Crystal record: In2Ga3P2Sb3 (Cm)

The starting structure is that of GaSb (F-43m), with 2/5 of the Sb replaced by P and 2/5 of the Ga replaced by In in one ordered arrangement.

The geometry is from HSE06 (our DFT code, 420 eV cutoff) under symmetry constraints. Single-point runs followed with the hybrid HISS+SOC (our DFT code). Values from r2SCAN (our DFT code) follow a separate relaxation.

Computing times, on virtual CPUs of a shared AMD EPYC server
Method | k-points | One run
HSE06 (our DFT code) | 6×6×6 | 77 s on 8 CPUs
r2SCAN (our DFT code) | 6×6×6 | 1.8 min on 2 CPUs
r2SCAN+D3(BJ)-ATM (our DFT code) | 6×6×6 | 85 s on 1 CPU
HISS+SOC (our DFT code) | 3×3×3 | 2.3 min on 6 CPUs
One run is the wall time to compute the 10-atom cell from scratch, at fixed geometry with those k-points, plus any analysis of its bands, orbitals and charges, which differs between methods.

The formation energy's elemental references include orthorhombic P. HISS is a doubly range-separated hybrid on PBE, with exact exchange only at middle range.

The crystal is monoclinic (Cm). Its primitive cell in POSCAR format:
In2Ga3P2Sb3
1.0
0 -4.2636 0
7.0664 2.1318 0.0331
1.9699 2.1318 9.0815
P Ga In Sb
2 3 2 3
Direct
0.1842 0.3486 0.0198
0.6128 0.5627 0.6628
0.0117 0.0137 0.0097
0.1911 0.5878 0.7943
0.6019 0.777 0.4267
0.4154 0.2248 0.6059
0.7824 0.4017 0.1632
0.4007 0.936 0.8654
0.7927 0.1462 0.4392
0.0072 0.7513 0.263

Property | HSE06 | r2SCAN | HISS+SOC
Band gap (eV) | 0.58 | 0.27 | 0.83
Formation energy (eV/atom) | −0.268 | −0.273 | n/a
Volume per atom (Å³) | 27.33 | 27.31 | n/a

The machine-learned potential PET-OMat-S+D3(BJ) disagrees on the formation energy, giving −0.124 eV/atom. Local-orbital PBEsol+D3(BJ) in the program SIESTA disagrees on the band gap, giving 0.00 eV.

At 0 K, PBEsol in our DFT code finds no imaginary vibration at the zone centre.